Orthorhombic Na4AuBr3 from first principles

This crystal was derived from Cs4AuBr3 (Cmmm) by replacing Cs by Na.

We optimised the atoms and lattice with plane-wave HSE06 in VASP, keeping the symmetry. For comparison we relaxed it with r2SCAN (VASP), the machine-learned potential PET-OMAD-S and PBEsol (VASP).

Computing times, on virtual CPUs of a shared Intel Xeon server
Method | k-points | One run
HSE06 (VASP) | 2×2×4 | not given
PBEsol (VASP) | 4×4×6 | not given
r2SCAN (VASP) | 4×4×6 | not given
rSCAN (GPAW) | 4×4×6 | 4.2 min on 2 CPUs
PET-OMAD-S | n/a | under 1 s on 1 CPU
One run is the wall time to compute the 8-atom cell from scratch, at fixed geometry with those k-points, plus any analysis of its bands, orbitals and charges, which differs between methods. Semilocal runs correct the energies, forces and stresses of HSE06 (VASP) for a coarse k-mesh, and a single run's time leaves them out.

The formation energy's elemental references include the Br2 molecule. The HSE06 k-mesh is coarse, which can put its gap about 0.05 eV off.

Property | HSE06 | r2SCAN | PET-OMAD-S | PBEsol
Band gap (eV) | 2.94 | 2.83 | n/a | 2.40
Formation energy (eV/atom) | −1.317 | −1.454 | −1.205 | −1.227
Volume per atom (Å³) | 27.25 | 26.23 | 26.28 | 26.09
Mean static permittivity | n/a | n/a | n/a | 7.2
Bulk modulus (GPa) | n/a | n/a | 20 | 21
Harmonic-mean electron mass (m_e) | n/a | 0.354 | n/a | 0.333
Harmonic-mean hole mass (m_e) | n/a | 0.82 | n/a | 0.75
Long-wavelength refractive index | n/a | n/a | n/a | 1.90
Shear modulus (GPa) | n/a | n/a | 11 | 11

In HSE06 the gap is nearly direct; the conduction edge is mainly Au p and Na s. PBEsol+D3 in the program GPAW has no result, as its dispersion term jumps near this geometry.

At 0 K, HSE06 finds no imaginary vibration at the zone centre, though PET-OMAD-S finds a vibration that is very soft or unstable.

data_Na4AuBr3
_symmetry_space_group_name_H-M 'Cmmm'
_symmetry_Int_Tables_number 65
_cell_length_a 8.543
_cell_length_b 12.063
_cell_length_c 4.231
_cell_angle_alpha 90
_cell_angle_beta 90
_cell_angle_gamma 90
loop_
_atom_site_label
_atom_site_fract_x
_atom_site_fract_y
_atom_site_fract_z
Br1 0 0 0.5
Br2 0.25 0.25 0
Na1 0.2444 0 0
Na2 0 0.2473 0.5
Au1 0 0.5 0.5